Relaxed structures from a DFT study of P on O's site in TeO2 (P41212)

They can include metastable forms and reference structures, such as a clean host or a free molecule. Learned potentials proposed many of the starting structures, and made any amorphous part.

A periodic cell (O31PTe16, charge -1), relaxed in r2SCAN:
48
Lattice="-9.6885 0 0 0 -9.6885 0 -4.8443 -4.8443 7.7035" pbc="T T T"
Te -4.725 -9.573 0.012
Te -4.693 -4.694 0.009
O -3.08 -5.988 0.505
O -7.725 -5.861 0.473
O -7.916 -1.212 0.467
O -3.061 -1.139 0.531
O -4.193 -8.43 1.402
O -8.991 -3.584 1.376
O -4.142 -3.536 1.38
P -9.347 -8.237 1.794
Te -2.564 -7.101 1.944
Te -7.232 -7.008 1.944
Te -7.392 -2.329 1.891
Te -2.561 -2.289 1.945
O -6.142 -10.367 2.432
O -5.983 -5.271 2.367
O -10.905 -5.534 2.458
O -11.022 -10.441 2.552
O -8.552 -11.498 3.283
O -3.751 -11.472 3.326
O -3.68 -6.506 3.348
O -8.258 -6.338 3.448
Te -9.77 -9.855 3.849
Te -5.013 -9.845 3.842
Te -9.798 -4.948 3.87
Te -4.943 -4.892 3.877
O -6.645 -8.579 4.347
O -11.383 -8.506 4.339
O -6.635 -3.666 4.337
O -11.487 -3.74 4.375
O -5.554 -6.144 5.143
O -10.292 -6.136 5.25
O -10.458 -11.06 5.324
O -5.535 -10.961 5.266
Te -11.934 -7.397 5.747
Te -11.976 -12.263 5.78
Te -7.176 -12.251 5.757
Te -7.107 -7.427 5.77
O -13.233 -9.013 6.226
O -13.335 -4.317 6.213
O -8.42 -8.981 6.309
O -8.51 -4.141 6.262
O -6.076 -12.883 7.128
O -5.951 -8.031 7.135
O -10.851 -7.95 7.192
O -10.965 -12.912 7.253
Te -14.444 -4.877 7.628
Te -14.293 -9.598 7.671

A periodic cell (O31PTe16, charge +1), relaxed in r2SCAN:
48
Lattice="-9.6885 0 0 0 -9.6885 0 -4.8443 -4.8443 7.7035" pbc="T T T"
O -3.047 -5.966 0.488
O -7.914 -1.138 0.515
O -3.07 -1.073 0.529
O -8.401 -6.631 0.9
O -4.221 -8.386 1.393
O -8.983 -3.616 1.367
O -4.074 -3.528 1.358
P -9.318 -7.89 1.534
Te -2.609 -7.097 1.941
Te -7.425 -2.315 1.911
Te -2.508 -2.237 1.881
Te -7.051 -7.38 2.349
O -6.06 -5.444 2.34
O -10.923 -10.302 2.417
O -6.072 -10.385 2.466
O -10.892 -5.561 2.472
O -8.57 -11.471 3.309
O -3.629 -11.472 3.355
O -3.706 -6.492 3.355
O -8.144 -6.559 3.714
Te -4.879 -9.915 3.831
Te -4.986 -4.882 3.783
Te -9.832 -9.859 3.898
Te -9.85 -4.94 3.903
O -6.559 -8.433 4.304
O -11.41 -3.687 4.33
O -6.653 -3.619 4.255
O -11.414 -8.543 4.37
O -5.602 -6.034 5.152
O -10.408 -11.006 5.274
O -5.51 -10.925 5.279
O -10.37 -6.108 5.284
Te -7.173 -12.252 5.719
Te -7.187 -7.268 5.689
Te -11.998 -12.306 5.782
Te -11.948 -7.427 5.79
O -13.257 -4.303 6.103
O -8.405 -8.982 6.208
O -8.498 -4.139 6.233
O -13.156 -9.123 6.364
O -6.025 -12.894 7.054
O -5.937 -7.936 7.068
O -10.924 -12.841 7.219
O -10.808 -7.924 7.2
Te -14.4 -4.842 7.524
Te -4.832 -9.442 7.613
Te -9.569 -14.384 7.696
Te -9.488 -9.512 7.667

A periodic cell (O31PTe16, charge +3), relaxed in r2SCAN:
48
Lattice="-9.6885 0 0 0 -9.6885 0 -4.8443 -4.8443 7.7035" pbc="T T T"
O -8.3 -6.33 0.435
O -3.142 -6.032 0.388
O -3.053 -1.319 0.391
O -7.9 -1.007 0.598
O -3.87 -8.616 1.315
O -9.009 -3.575 1.331
O -4.149 -3.606 1.424
P -8.573 -7.422 1.47
Te -2.587 -7.027 1.898
Te -2.498 -2.389 1.857
Te -7.465 -2.283 1.918
Te -6.207 -7.627 2.435
O -11.03 -10.416 2.467
O -6.034 -10.334 2.527
O -1.719 -5.249 2.547
O -9.465 -7.077 2.642
O -6.421 -5.727 2.82
O -3.945 -6.668 3.191
O -3.662 -11.647 3.348
O -8.572 -11.476 3.347
Te -10.011 -4.994 3.792
Te -4.705 -10.084 3.851
Te -9.892 -9.866 3.872
Te -5.014 -4.907 3.964
O -6.688 -8.229 4.246
O -6.513 -3.61 4.342
O -11.504 -8.63 4.39
O -11.214 -3.611 4.489
O -10.378 -6.201 5.176
O -5.48 -10.918 5.33
O -10.263 -10.922 5.386
O -5.489 -5.984 5.423
Te -7.14 -12.241 5.798
Te -11.994 -7.446 5.769
Te -7.229 -7.187 5.832
Te -11.855 -12.219 5.906
O -8.39 -8.853 6.247
O -8.387 -4.195 6.167
O -13.247 -4.148 6.207
O -13.267 -9.056 6.296
O -6.018 -7.846 7.107
O -6.005 -12.765 7.215
O -10.862 -7.916 7.201
O -10.802 -12.803 7.356
Te -9.44 -14.464 7.625
Te -9.524 -9.478 7.638
Te -4.861 -9.434 7.597
Te -14.334 -14.311 7.693

A periodic cell (O31PTe16, atomic moments summing to 0.6 μB), relaxed in r2SCAN:
48
Lattice="-9.6885 0 0 0 -9.6885 0 -4.8443 -4.8443 7.7035" pbc="T T T"
Te -4.696 -9.582 0.011
O -3.087 -5.976 0.506
O -7.754 -5.854 0.477
O -7.945 -1.164 0.523
O -3.058 -1.131 0.534
O -4.194 -8.414 1.401
O -9.018 -3.547 1.388
O -4.152 -3.532 1.356
P -9.346 -8.212 1.717
Te -2.596 -7.107 1.934
Te -7.186 -6.956 1.935
Te -7.41 -2.312 1.931
Te -2.571 -2.308 1.933
O -6.134 -10.373 2.441
O -5.996 -5.271 2.361
O -11 -10.455 2.528
O -10.869 -5.579 2.454
O -8.546 -11.489 3.347
O -3.735 -11.486 3.333
O -3.689 -6.52 3.347
O -8.247 -6.369 3.44
Te -5 -9.85 3.848
Te -9.851 -9.899 3.91
Te -9.782 -4.967 3.867
Te -4.943 -4.893 3.873
O -6.628 -8.577 4.334
O -11.403 -8.534 4.346
O -11.466 -3.74 4.366
O -6.607 -3.662 4.362
O -5.556 -6.134 5.144
O -10.443 -11.028 5.327
O -5.515 -10.96 5.283
O -10.275 -6.149 5.25
Te -7.128 -7.434 5.743
Te -12.013 -12.32 5.784
Te -7.142 -12.247 5.785
Te -11.932 -7.394 5.751
O -13.244 -8.977 6.241
O -13.321 -4.33 6.182
O -8.453 -9.007 6.253
O -8.465 -4.146 6.279
O -5.987 -8.023 7.133
O -10.947 -12.904 7.224
O -6.019 -12.874 7.163
O -10.852 -7.937 7.195
Te -4.773 -4.921 7.574
Te -14.324 -9.549 7.675
Te -9.554 -9.534 7.692

A periodic cell (O31PTe16, charge +2, atomic moments summing to 0.7 μB), relaxed in r2SCAN:
48
Lattice="-9.6885 0 0 0 -9.6885 0 -4.8443 -4.8443 7.7035" pbc="T T T"
Te -9.48 -9.484 0.032
O -8.348 -6.322 0.349
O -3.082 -6.065 0.388
O -3.081 -1.268 0.446
O -7.936 -1.118 0.544
O -4.044 -8.588 1.264
P -8.43 -7.412 1.442
O -9.029 -3.656 1.406
O -4.162 -3.621 1.43
Te -5.908 -7.117 1.836
Te -2.522 -7.086 1.887
Te -2.573 -2.336 1.94
Te -7.449 -2.28 1.962
O -10.989 -10.357 2.454
O -6.144 -10.415 2.506
O -1.676 -5.366 2.546
O -9.313 -7.099 2.639
O -3.979 -6.703 3.063
O -6.468 -5.669 3.079
O -8.592 -11.488 3.369
O -3.702 -11.538 3.368
Te -9.973 -5.024 3.791
Te -9.877 -9.85 3.879
Te -4.972 -9.886 3.884
Te -5.025 -4.849 4.087
O -11.503 -8.603 4.402
O -6.461 -8.441 4.378
O -11.266 -3.64 4.383
O -6.465 -3.566 4.465
O -10.361 -6.188 5.194
O -10.32 -10.946 5.353
O -5.544 -10.884 5.376
O -5.383 -6.029 5.504
Te -7.08 -7.311 5.732
Te -11.914 -12.236 5.796
Te -12.024 -7.459 5.801
Te -7.152 -12.192 5.89
O -8.359 -8.894 6.248
O -13.336 -4.154 6.175
O -8.372 -4.23 6.182
O -13.317 -8.999 6.316
O -10.873 -12.944 7.188
O -10.87 -7.943 7.212
O -6.029 -7.814 7.233
O -6.034 -12.745 7.301
Te -9.499 -9.482 7.628
Te -4.905 -9.424 7.639
Te -9.446 -4.895 7.577

A periodic cell (O31PTe16, charge +5), relaxed in r2SCAN:
48
Lattice="-9.6885 0 0 0 -9.6885 0 -4.8443 -4.8443 7.7035" pbc="T T T"
O -3.166 -5.83 0.526
O -8.704 -7.164 0.578
O -2.991 -1.175 0.585
Te -9.834 -0.796 0.608
O -7.973 -0.792 1.077
O -8.99 -3.326 1.217
O -4.182 -8.336 1.396
O -4.326 -3.521 1.438
Te -2.624 -7.024 1.904
Te -2.728 -2.507 1.879
Te -7.188 -2.285 2.09
O -5.882 -10.465 2.435
O -10.566 -10.307 2.415
Te -7.113 -7.378 2.426
O -11.006 -5.433 2.413
O -6.164 -5.701 2.608
O -3.536 -11.468 3.444
O -8.591 -6.804 3.389
O -3.688 -6.618 3.422
O -8.223 -11.483 3.6
Te -9.874 -4.972 3.827
Te -4.745 -9.929 3.856
Te -9.627 -9.643 4.034
Te -4.953 -5.025 4.008
O -6.598 -8.266 4.197
O -6.512 -3.633 4.311
O -11.306 -8.627 4.396
O -11.374 -3.672 4.353
O -10.372 -6.115 5.248
O -10.143 -10.969 5.254
O -5.556 -10.841 5.265
O -5.542 -6.076 5.448
Te -7.25 -12.142 5.581
Te -11.788 -12.114 5.694
Te -11.906 -7.395 5.743
Te -7.241 -7.259 5.758
O -13.505 -13.485 6.193
O -13.239 -9.055 6.237
O -8.568 -8.922 6.171
O -8.352 -4.108 6.23
O -6.185 -8.143 7.069
O -10.814 -12.776 7.159
O -6.054 -12.675 7.163
O -10.885 -7.885 7.239
P -14.271 -13.032 7.442
Te -9.525 -14.273 7.643
Te -14.466 -9.396 7.615
Te -9.612 -9.532 7.656

A periodic cell (O63PTe32, charge -1), relaxed in r2SCAN:
96
Lattice="0 9.6885 -7.7035 9.6885 0 -7.7035 -9.6885 0 -7.7035" pbc="T T T"
O -1.333 8.932 -20.545
O 1.159 7.934 -19.809
Te -0.091 9.528 -19.242
O 4.128 8.387 -17.883
O -0.71 8.307 -17.787
Te -2.232 7.12 -17.32
Te 2.51 7.119 -17.344
O 1.189 5.533 -16.852
O -3.623 5.453 -16.822
O -1.218 6.475 -15.858
O 3.62 6.575 -15.926
Te -4.703 4.946 -15.393
Te 0.183 4.938 -15.371
Te 4.939 4.986 -15.381
O -7.899 8.474 -14.953
O -3.083 3.693 -14.867
O 1.949 3.869 -14.911
O -3.102 8.491 -14.925
O 1.733 8.518 -14.88
O 6.606 8.596 -14.854
O 5.513 6.183 -14.062
O -4.19 6.094 -13.982
O 0.645 6.114 -13.974
P 0.302 1.49 -13.675
Te 2.44 2.696 -13.466
Te -7.394 7.378 -13.51
Te -2.579 7.371 -13.5
Te 2.276 7.39 -13.475
Te 7.112 7.419 -13.466
Te -2.604 2.555 -13.443
O -1.255 8.975 -13.057
O -6.149 4.15 -12.95
O 3.714 4.415 -13.002
O -6.127 9.003 -12.996
O 3.556 9.002 -12.957
O -1.254 4.123 -12.916
O 6.002 3.12 -12.081
O 1.155 7.936 -12.064
O 5.931 7.893 -12.061
O -3.69 7.956 -12.087
O -3.741 3.117 -12.027
O 1.414 3.373 -11.969
Te -5.016 9.536 -11.568
Te -0.184 9.514 -11.603
Te 4.703 9.524 -11.558
Te -5.04 4.686 -11.524
Te -0.141 4.736 -11.527
Te 9.513 4.686 -11.545
Te 4.769 4.799 -11.509
O 3.067 1.148 -11.054
O -6.587 1.164 -11.07
O -6.665 5.988 -11.053
O -1.735 1.164 -11.032
O -1.859 5.926 -11.037
O 7.925 5.948 -11.038
O 3.15 6.045 -11.016
O -0.76 8.349 -10.253
O 8.962 3.515 -10.179
O 4.156 3.586 -10.189
O -5.604 3.577 -10.106
O -0.614 3.554 -10.135
O 4.157 8.46 -10.099
Te 7.341 2.218 -9.709
Te 2.574 2.309 -9.651
Te -7.172 2.225 -9.632
Te -2.265 2.29 -9.627
Te -2.359 7.077 -9.639
Te 2.572 7.141 -9.597
O 6.048 0.611 -9.178
O -3.581 0.695 -9.117
O 1.308 0.69 -9.05
O -3.655 5.501 -9.135
O 1.271 5.513 -9.112
O 8.467 1.603 -8.352
O 3.726 1.77 -8.253
O -1.202 6.539 -8.25
O -6.058 1.685 -8.211
O -1.155 1.751 -8.203
O 3.685 6.582 -8.191
Te 0.096 9.678 -7.818
Te -4.696 0.119 -7.711
Te 0.145 0.137 -7.693
Te 4.952 0.138 -7.717
Te 0.131 4.971 -7.711
O -3.122 3.699 -7.197
O 1.723 3.668 -7.18
O -4.16 1.246 -6.302
O 0.649 1.247 -6.254
O 5.452 1.276 -6.307
O 0.662 6.117 -6.312
Te 2.263 2.544 -5.766
Te -2.57 2.572 -5.787
O -1.261 4.167 -5.294
O 1.146 3.067 -4.347
O -1.84 1.111 -3.449
O 1.253 0.55 -1.521

A periodic cell (O63PTe32, charge +1), relaxed in r2SCAN:
96
Lattice="0 9.6885 -7.7035 9.6885 0 -7.7035 -9.6885 0 -7.7035" pbc="T T T"
O -1.207 9.075 -20.736
O 1.165 7.952 -19.762
Te -0.148 9.55 -19.245
O -0.731 8.4 -17.875
O 4.096 8.424 -17.869
Te -2.333 7.131 -17.391
Te 2.531 7.089 -17.313
O -3.534 5.509 -16.778
O 1.289 5.404 -16.746
O -1.132 6.629 -15.96
O 3.684 6.59 -15.918
Te -0.024 5.055 -15.453
Te -4.702 4.985 -15.394
Te 4.98 4.966 -15.366
O -3.1 3.706 -14.851
O -7.896 8.548 -14.892
O -3.111 8.456 -14.944
O 1.732 8.511 -14.919
O 6.572 8.551 -14.915
O 1.283 3.028 -14.614
O 0.668 6.019 -14.013
O -4.202 6.105 -13.964
O 5.551 6.123 -13.987
P 0.349 1.823 -13.947
Te -2.667 2.518 -13.45
Te -7.426 7.388 -13.478
Te -2.569 7.373 -13.519
Te 2.272 7.407 -13.494
Te 7.132 7.438 -13.517
O -1.316 8.98 -13.059
Te 2.573 2.301 -13.003
O 3.648 4.246 -12.975
O -6.101 9.016 -12.967
O 3.567 8.964 -12.969
O -1.262 4.077 -12.88
O -6.164 4.163 -12.941
O 5.992 3.109 -12.072
O -3.693 7.9 -12.061
O 1.109 7.936 -12.108
O 6.051 7.979 -12.058
O -3.786 3.068 -12.028
O 1.455 3.209 -11.749
Te -4.903 9.444 -11.583
Te -0.198 9.515 -11.63
Te 4.694 9.552 -11.576
Te -5.039 4.673 -11.514
Te -0.193 4.739 -11.493
Te 4.731 4.783 -11.543
O -6.591 1.181 -11.102
O 3.083 1.313 -11.108
O 7.909 5.996 -11.063
O 3.125 6.058 -11.066
O -1.728 1.178 -11.048
O -1.813 5.943 -11.043
O -6.643 5.977 -11.033
O -0.771 8.373 -10.257
O 8.935 3.558 -10.171
O -5.601 3.57 -10.093
O -0.67 3.591 -10.074
O 4.147 3.653 -10.137
O 4.174 8.451 -10.138
Te 7.329 2.221 -9.711
Te -7.162 2.212 -9.633
Te -2.291 2.286 -9.623
Te 2.521 2.413 -9.618
Te -2.34 7.085 -9.621
Te 2.582 7.143 -9.627
O 6.056 0.606 -9.193
O 1.248 0.716 -9.169
O -3.577 0.667 -9.133
O -3.602 5.482 -9.104
O 1.283 5.526 -9.11
O 8.489 1.608 -8.372
O 3.7 1.739 -8.292
O -6.036 1.669 -8.224
O -1.18 1.75 -8.201
O -1.176 6.575 -8.243
O 3.719 6.599 -8.231
Te 0.122 9.656 -7.886
Te 4.907 0.146 -7.766
Te -4.716 0.125 -7.732
Te 0.138 0.167 -7.743
Te 0.15 4.987 -7.701
O -3.132 3.672 -7.2
O 1.738 3.719 -7.153
O -4.152 1.212 -6.294
O 0.667 1.264 -6.31
O 5.423 1.272 -6.34
O 0.657 6.154 -6.303
Te -2.575 2.558 -5.776
Te 2.27 2.568 -5.758
O -1.268 4.172 -5.304
O 1.124 3.071 -4.343
Te -0.164 4.667 -3.865
O -1.849 1.137 -3.463
O 1.269 0.515 -1.594

A periodic cell (O63PTe32, charge +3), relaxed in r2SCAN:
96
Lattice="0 9.6885 -7.7035 9.6885 0 -7.7035 -9.6885 0 -7.7035" pbc="T T T"
O -1.265 9.038 -20.708
O 1.17 7.959 -19.734
Te -0.204 9.574 -19.248
O -1.775 6.061 -18.764
O -0.701 8.443 -17.829
O 4.253 8.417 -17.802
Te -2.345 7.211 -17.402
Te 2.567 7.103 -17.316
O -3.643 5.577 -16.872
O 1.239 5.539 -16.843
O -1.208 6.661 -15.953
O -1.12 1.829 -15.906
O 3.689 6.544 -15.91
O -6.053 6.681 -15.891
Te -0.032 5.096 -15.525
Te 0.187 0.227 -15.417
Te -4.746 5.022 -15.431
O 1.429 3.333 -14.979
O -3.234 3.649 -14.972
O -3.029 8.438 -14.979
O 1.723 8.516 -14.938
O 6.544 8.462 -14.927
O -7.898 8.718 -14.765
O 0.638 6.04 -14.054
P 1.134 2.249 -13.955
O -4.119 6.12 -14.029
O 5.505 6.063 -13.938
Te -2.486 7.328 -13.578
Te -2.696 2.585 -13.499
Te 2.242 7.417 -13.502
Te 7.108 7.385 -13.467
Te -7.415 7.446 -13.45
O 3.508 8.995 -12.958
Te 3.471 2.061 -12.923
O -6.206 4.224 -12.947
O -1.7 4.383 -12.907
O -1.358 9.002 -12.936
O -6.01 9.144 -12.856
O 0.269 2.597 -12.771
O 3.308 3.983 -12.581
O 5.918 3.128 -12.186
O -3.896 2.996 -12.103
O -3.672 7.764 -12.091
O 1.07 7.896 -12.1
O 5.984 7.942 -12.062
Te -5.003 4.684 -11.56
Te -0.367 4.716 -11.623
Te 9.544 4.754 -11.563
Te -0.154 9.544 -11.582
Te 4.667 9.566 -11.582
Te -4.668 9.319 -11.528
Te 4.686 4.803 -11.413
O -1.781 1.143 -11.071
O -6.564 1.212 -11.054
O 2.941 1.463 -11.132
O -6.581 6.017 -11.041
O -1.606 6.095 -10.98
O 3.134 6.062 -11.026
O -0.735 3.545 -10.203
O -5.499 3.624 -10.079
O 8.976 3.655 -10.147
O -0.654 8.489 -10.092
O 4.14 8.463 -10.133
O 4.229 3.669 -9.995
Te -2.323 2.247 -9.634
Te -7.069 2.285 -9.591
Te 7.411 2.298 -9.626
Te 2.552 7.205 -9.624
Te 2.475 2.453 -9.474
Te -2.203 7.205 -9.542
O -3.542 0.579 -9.214
O -8.392 0.66 -9.169
O 1.264 5.541 -9.172
O 6.172 0.651 -9.103
O 1.284 0.803 -9.14
O -3.503 5.583 -9.091
O 3.684 1.756 -8.266
O -5.944 1.701 -8.175
O -1.162 1.757 -8.234
O -1.084 6.683 -8.139
Te -4.614 0.067 -7.763
Te 5.002 0.092 -7.732
Te 0.149 0.191 -7.73
Te -4.647 4.995 -7.724
Te 0.182 5.041 -7.727
O -3.04 3.688 -7.25
O 1.76 3.661 -7.248
O -3.892 1.148 -6.41
O 5.498 1.209 -6.304
O 0.668 1.272 -6.295
O 0.786 6.146 -6.315
Te -2.469 2.646 -5.79
Te 2.271 2.596 -5.746
O -1.311 4.292 -5.275
O 1.071 3.13 -4.402
O -1.728 1.192 -3.341

A periodic cell (O63PTe32, atomic moments summing to 0.6 μB), relaxed in r2SCAN:
96
Lattice="0 9.6885 -7.7035 9.6885 0 -7.7035 -9.6885 0 -7.7035" pbc="T T T"
O -1.317 8.908 -20.557
O 1.157 7.914 -19.776
Te -0.148 9.488 -19.2
O -1.754 5.952 -18.736
O 4.161 8.408 -17.871
O -0.682 8.336 -17.775
Te 2.545 7.136 -17.352
Te -2.275 7.076 -17.312
O 1.224 5.548 -16.866
O -3.612 5.477 -16.819
O -1.202 6.484 -15.879
O 3.661 6.575 -15.944
Te -4.717 4.964 -15.385
Te 0.201 4.967 -15.395
Te 4.959 4.98 -15.408
O -3.094 3.697 -14.874
O 1.964 3.874 -14.914
O -7.923 8.522 -14.904
O -3.095 8.488 -14.937
O 1.771 8.533 -14.907
O 6.617 8.581 -14.857
O 5.516 6.164 -14.067
O -4.185 6.098 -13.982
O 0.66 6.142 -14
P 0.323 1.484 -13.73
Te -2.623 2.547 -13.461
Te 2.499 2.744 -13.467
Te -7.404 7.384 -13.487
Te -2.56 7.386 -13.502
Te 2.303 7.399 -13.498
Te 7.11 7.385 -13.481
O -1.247 8.985 -13.067
O -6.124 4.166 -12.969
O 3.723 4.395 -13.006
O -6.124 9.003 -12.983
O 3.587 8.998 -12.976
O -1.198 4.083 -12.949
O 6.006 3.114 -12.084
O 1.181 7.942 -12.086
O 5.95 7.87 -12.063
O -3.673 7.961 -12.09
O -3.719 3.104 -12.032
O 1.435 3.354 -11.984
Te -4.997 9.545 -11.574
Te -0.152 9.51 -11.621
Te 4.726 9.513 -11.567
Te -5.028 4.703 -11.536
Te -0.134 4.727 -11.536
Te 4.792 4.779 -11.507
O -6.553 1.162 -11.085
O 3.088 1.16 -11.07
O -1.842 5.912 -11.067
O -6.625 6.01 -11.071
O -1.724 1.129 -11.027
O 3.166 6.03 -11.028
O -0.734 8.338 -10.278
O -0.609 3.535 -10.153
O 9.002 3.525 -10.171
O 4.183 3.583 -10.18
O -5.6 3.588 -10.122
O 4.174 8.441 -10.116
Te -7.145 2.226 -9.654
Te 7.388 2.229 -9.691
Te 2.581 2.301 -9.659
Te -2.338 7.066 -9.666
Te -2.256 2.278 -9.624
Te 2.585 7.129 -9.618
O 6.097 0.632 -9.152
O -3.625 5.487 -9.153
O -3.575 0.692 -9.125
O 1.282 0.68 -9.113
O 1.287 5.508 -9.125
O 8.529 1.631 -8.317
O 3.717 1.74 -8.257
O -1.184 6.536 -8.275
O -6.043 1.69 -8.224
O -1.15 1.742 -8.203
O 3.692 6.595 -8.193
Te 0.095 9.628 -7.893
Te -4.689 0.121 -7.717
Te 0.162 0.132 -7.705
Te 4.977 0.132 -7.722
Te 0.151 4.97 -7.721
O -3.104 3.692 -7.205
O 1.75 3.686 -7.188
O -4.155 1.246 -6.306
O 0.684 1.259 -6.288
O 5.466 1.282 -6.306
O 0.663 6.127 -6.323
Te -2.558 2.568 -5.79
Te 2.287 2.553 -5.781
O -1.255 4.159 -5.288
O 1.166 3.077 -4.36
Te -0.149 4.681 -3.853
O -1.796 1.119 -3.419
O 1.263 0.517 -1.564

A periodic cell (O63PTe32, charge +2, atomic moments summing to 0.7 μB), relaxed in r2SCAN:
96
Lattice="0 9.6885 -7.7035 9.6885 0 -7.7035 -9.6885 0 -7.7035" pbc="T T T"
O -1.219 9.045 -20.714
O 1.184 7.953 -19.734
Te -0.147 9.565 -19.253
O -1.752 6.027 -18.727
O -0.678 8.439 -17.845
O 4.237 8.382 -17.812
Te -2.309 7.212 -17.388
Te 2.585 7.119 -17.322
O 1.222 5.539 -16.836
O -3.635 5.604 -16.805
O -1.144 1.808 -15.884
O 3.699 6.536 -15.91
O -1.173 6.714 -15.943
O -6.041 6.712 -15.839
Te -0.047 5.1 -15.517
Te -4.595 9.623 -15.501
Te 0.214 0.229 -15.395
Te -4.737 5.019 -15.377
O 1.337 3.369 -15.068
O -3.233 3.637 -14.946
O -3.024 8.446 -14.949
O 1.742 8.486 -14.91
O 6.596 8.49 -14.929
O -7.902 8.636 -14.825
P 1.271 2.283 -13.979
O 0.663 6.016 -14.034
O -4.127 6.116 -13.968
O 5.562 6.072 -13.979
Te 3.797 2.552 -13.593
Te -2.653 2.582 -13.484
Te -2.519 7.366 -13.469
Te 2.256 7.379 -13.482
Te 7.153 7.407 -13.483
Te -7.378 7.44 -13.444
O -6.169 4.207 -12.952
O -1.285 9.025 -12.967
O 3.56 8.955 -12.977
O -1.61 4.352 -12.936
O -6.053 9.013 -12.934
O 0.447 2.588 -12.751
O 5.839 3.076 -12.332
O 3.241 4.014 -12.349
O -3.83 3.015 -12.084
O -3.645 7.892 -12.054
O 1.115 7.894 -12.074
O 6.026 7.947 -12.07
Te -4.996 4.688 -11.559
Te -0.318 4.7 -11.618
Te -0.122 9.563 -11.584
Te 4.691 9.555 -11.59
Te 9.568 4.729 -11.542
Te -4.902 9.491 -11.521
Te 4.647 4.818 -11.292
O -1.747 1.135 -11.083
O 3.238 1.175 -10.97
O -6.586 5.992 -11.028
O -1.571 6.102 -11.021
O 3.163 6.088 -10.928
O -0.747 3.545 -10.207
O -5.505 3.588 -10.109
O 9.024 3.626 -10.126
O -0.631 8.482 -10.122
O 4.16 8.473 -10.13
O 4.303 3.645 -9.878
Te -7.098 2.26 -9.661
Te -2.306 2.213 -9.64
Te 2.602 2.246 -9.576
Te 7.419 2.281 -9.615
Te -2.191 7.232 -9.594
Te 2.534 7.234 -9.546
O -3.512 0.519 -9.218
O -8.431 0.651 -9.209
O -3.473 5.594 -9.166
O 1.298 0.68 -9.129
O 6.133 0.695 -9.099
O 1.285 5.583 -9.143
O -5.984 1.599 -8.276
O -1.143 1.714 -8.247
O -1.098 6.68 -8.177
O 3.666 1.724 -8.122
Te -4.596 5.027 -7.771
Te 0.157 0.135 -7.716
Te 4.999 0.11 -7.703
Te 0.185 5.035 -7.719
O -2.978 3.672 -7.293
O 1.747 3.69 -7.239
O -4.002 1.127 -6.455
O 5.536 1.193 -6.261
O 0.685 1.262 -6.311
O 0.721 6.127 -6.289
Te -2.424 2.636 -5.817
Te 2.273 2.592 -5.79
O -1.343 4.238 -5.22
O 1.083 3.119 -4.415
O 3.098 1.183 -3.414
O -1.709 1.191 -3.339

A periodic cell (O63PTe32, charge +5), relaxed in r2SCAN:
96
Lattice="0 9.6885 -7.7035 9.6885 0 -7.7035 -9.6885 0 -7.7035" pbc="T T T"
O -0.902 9.119 -20.714
O 1.35 7.837 -19.521
Te 0.032 9.636 -19.015
O -0.643 8.386 -17.837
O 4.226 8.472 -17.781
Te -2.37 7.162 -17.405
Te 2.609 7.121 -17.328
O -3.634 5.596 -16.852
O 1.267 5.506 -16.835
O 3.715 6.518 -15.916
O -1.212 6.642 -15.926
O -6.021 6.658 -15.85
P 0.259 1.438 -15.666
Te -0.011 5.157 -15.493
Te -4.702 5.05 -15.362
O -3.067 3.767 -14.908
O 1.76 8.586 -14.888
O 0.917 2.473 -14.799
O 6.639 8.482 -14.816
O -3.069 8.607 -14.839
Te 9.538 8.822 -14.786
O -7.963 8.804 -14.36
O 0.749 6.059 -14.051
O 5.379 6.063 -13.963
O -4.131 6.189 -13.973
Te -2.541 2.612 -13.515
Te 6.909 7.161 -13.485
Te -2.473 7.425 -13.528
Te 2.312 7.463 -13.483
Te -7.235 7.331 -13.233
O -1.257 4.18 -12.976
O -1.219 9.001 -12.958
O 3.599 9.034 -12.975
Te 2.591 2.27 -12.863
O -6.002 4.202 -12.947
O -5.954 8.918 -12.865
O 3.534 3.953 -12.759
O -3.638 3.079 -12.055
O 1.081 2.865 -11.989
O 6.073 3.104 -11.96
O -3.552 7.872 -11.975
O 1.177 7.934 -12.043
O 6.014 7.895 -12.019
Te -4.815 4.726 -11.591
Te -0.162 4.7 -11.543
Te -4.715 9.389 -11.52
Te -0.114 9.496 -11.513
Te 4.693 9.569 -11.538
Te 4.727 4.723 -11.406
O -6.546 1.216 -11.076
O 3.131 1.445 -11.13
O -1.704 5.964 -11.088
O -1.58 1.113 -11.002
O -6.471 6.02 -11.039
O 3.154 5.994 -11.018
O 7.878 5.998 -11.046
O 8.954 3.565 -10.172
O -5.342 3.599 -10.139
O -0.667 3.591 -10.104
O -0.663 8.368 -10.093
O 4.13 8.452 -10.134
O 4.223 3.63 -9.976
Te 7.289 2.341 -9.803
Te -6.94 2.452 -9.715
Te -2.225 2.281 -9.613
Te -2.248 7.06 -9.643
Te 2.581 7.118 -9.61
Te 2.525 2.423 -9.493
O 1.231 0.753 -9.177
O -8.657 1.001 -9.195
O -3.6 5.464 -9.151
O -3.541 0.684 -9.104
O 6.17 0.676 -9.112
O 1.298 5.502 -9.143
O -5.986 1.767 -8.255
O 8.459 1.797 -8.264
O 3.663 1.687 -8.234
O -1.143 1.796 -8.16
O -1.208 6.395 -8.239
Te -4.738 4.914 -7.783
Te 5.027 0.149 -7.702
Te -4.692 0.199 -7.697
Te 0.171 0.211 -7.65
Te 0.241 4.966 -7.673
O -3.113 3.734 -7.155
O 1.899 3.763 -7.165
O 0.732 6.276 -6.366
O 5.552 1.309 -6.327
O 0.743 1.363 -6.297
O -4.225 1.332 -6.242
Te -2.562 2.577 -5.775
Te 2.365 2.606 -5.736
O -1.244 4.184 -5.291
O 1.231 3.183 -4.341
Te -0.14 4.699 -3.863
O -1.791 1.136 -3.372
